CdPb3O4 (P4mm)

CdPb3O4 was built from CdSn3O4 (P4mm; itself made from SnO by substitution) by replacing Sn by Pb.

Structure relaxed by PBE+D3(BJ) in the program VASP. Also run on that structure: r2SCAN+rVV10 (VASP).

Computing times, on virtual CPUs of a shared server
Method | k-points | One run
PBE+D3(BJ) (VASP) | 10×10×5 | 4 min on 1 CPU
r2SCAN+rVV10 (VASP) | 10×10×5 | 4.8 min on 2 CPUs
One run is the wall time to compute the 8-atom cell from scratch, at fixed geometry with those k-points, plus any analysis of its bands, orbitals and charges, which differs between methods.

Spin-orbit coupling is left out of the properties listed below, though the crystal holds Pb.

The crystal is tetragonal (P4mm). Its primitive cell in POSCAR format:
CdPb3O4
1.0
4.1659 0 0
0 4.1659 0
0 0 8.7734
O Cd Pb
4 1 3
Direct
0.5 0 0.013
0 0.5 0.013
0.5 0 0.4754
0 0.5 0.4754
0.5 0.5 0.3933
0 0 0.143
0 0 0.6035
0.5 0.5 0.8834

Cd has 4 O at 2.20 Å; Pb has 4 O at 2.37 Å.

Property | PBE+D3(BJ) | r2SCAN+rVV10
Band gap (eV) | 1.40 | 1.63
Formation energy (eV/atom) | −1.033 | n/a
Volume per atom (Å³) | 19.03 | n/a
Harmonic-mean electron mass (m_e) | 0.501 | n/a
Harmonic-mean hole mass (m_e) | 0.87 | n/a

In PBE+D3(BJ) the gap is indirect; the valence edge is mainly O p.